Relaxed structures: YCuO2

In YCuO2, one Cu atom in 7 was replaced by Mg, Zn or Pb. All runs used one cell of 28 atoms, in which the atoms and the lattice relaxed.

Mg substituting for Cu in YCuO2 (R-3m), 1 in 7, spin-polarized, relaxed in PBEsol (Quantum ESPRESSO):
{"group": "R-3", "cell": {"a": 9.264, "c": 17.086}, "sites": [["Cu", "18f", 0.0613, 0.258, 0.6657], ["Mg", "3a", 0, 0, 0], ["O", "6c", 0, 0, 0.1125], ["O", "18f", 0.0497, 0.2456, 0.7716], ["O", "18f", 0.0536, 0.2402, 0.56], ["Y", "3b", 0, 0, 0.5], ["Y", "18f", 0.0478, 0.2382, 0.1725]]}

Zn substituting for Cu in YCuO2 (R-3m), 1 in 7, spin-polarized, relaxed in PBEsol (Quantum ESPRESSO):
{"group": "R-3", "cell": {"a": 9.264, "c": 17.077}, "sites": [["Cu", "18f", 0.0604, 0.804, 0.6658], ["O", "6c", 0, 0, 0.1134], ["O", "18f", 0.0498, 0.8036, 0.7716], ["O", "18f", 0.0542, 0.8137, 0.56], ["Y", "3b", 0, 0, 0.5], ["Y", "18f", 0.0477, 0.8091, 0.1728], ["Zn", "3a", 0, 0, 0]]}

Pb substituting for Cu in YCuO2 (R-3m), 1 in 7, spin-polarized, relaxed in PBEsol (Quantum ESPRESSO):
{"group": "R-3", "cell": {"a": 9.21, "c": 17.423}, "sites": [["Cu", "18f", 0.0572, 0.5913, 0.331], ["O", "6c", 0, 0, 0.1342], ["O", "18f", 0.0554, 0.7926, 0.7683], ["O", "18f", 0.0649, 0.8209, 0.5605], ["Pb", "3a", 0, 0, 0], ["Y", "3b", 0, 0, 0.5], ["Y", "18f", 0.0485, 0.8086, 0.1822]]}
